Computed properties of AgAlSb4O12 (P2/m)

The starting structure is that of PbSb2O6 (P-31m), with Pb replaced by equal parts of Ag and Al in one ordered arrangement.

Method
The DFT code relaxed the cell in PBE, with the DFT code's soft PAW datasets, plane waves to 420 eV, Gaussian smearing of 0.1 eV. A copy was also relaxed with the machine-learned potential SevenNet-l3i5.

Computing times, on virtual CPUs of a shared Intel Xeon (Granite Rapids) server
Method | k-points | One run
PBE | 7×3×6 | 2.5 min on 1 CPU
r2SCAN | 7×3×6 | 1.8 min on 1 CPU
HSE06 | 4×2×3 | 4.8 min on 2 CPUs
SevenNet-l3i5 | n/a | 1.1 s on 1 CPU
One run is the wall time to compute the 18-atom cell from scratch, at fixed geometry with those k-points, plus any analysis of its bands, orbitals and charges, which differs between methods.

The density of states is a broadened average over interpolated bands, and can be 20% or more from the value at the Fermi level itself. The orbitals' densities at the program's own Fermi level add up to more than the PBE density of states. Two such values in three are over 10% too low, and some by half.

Structure
The crystal is monoclinic (P2/m). Its primitive cell in fractional coordinates:
a, b, c = 4.595, 9.193, 5.281 Å; α, β, γ = 90°, 91.69°, 90°
O 0.7509 0.8423 0.8367
O 0.7245 0.6929 0.3207
O 0.741 0 0.3431
O 0.2491 0.8423 0.1633
O 0.259 0 0.6569
O 0.2755 0.6929 0.6793
O 0.7245 0.3071 0.3207
O 0.7509 0.1577 0.8367
O 0.7323 0.5 0.8722
O 0.2755 0.3071 0.6793
O 0.2677 0.5 0.1278
O 0.2491 0.1577 0.1633
Al 0 0 0
Ag 0 0.5 0.5
Sb 0.5 0.6697 0
Sb 0.5 0.8403 0.5
Sb 0.5 0.1597 0.5
Sb 0.5 0.3303 0

Properties
Property | PBE | SevenNet-l3i5
Formation energy (eV/atom) | −1.308 | −1.370
Volume per atom (Å³) | 12.39 | 12.35
Bulk modulus (GPa) | n/a | 125
Density of states within 0.4 eV of E_F (states/eV per atom) | 0.06 | n/a

It has no band gap in PBE, and the states at the Fermi level are mainly O p and Ag d.

Stability
At 0 K, SevenNet-l3i5 finds it unstable, with imaginary vibration in a supercell of 72 atoms (down to 51i cm⁻¹).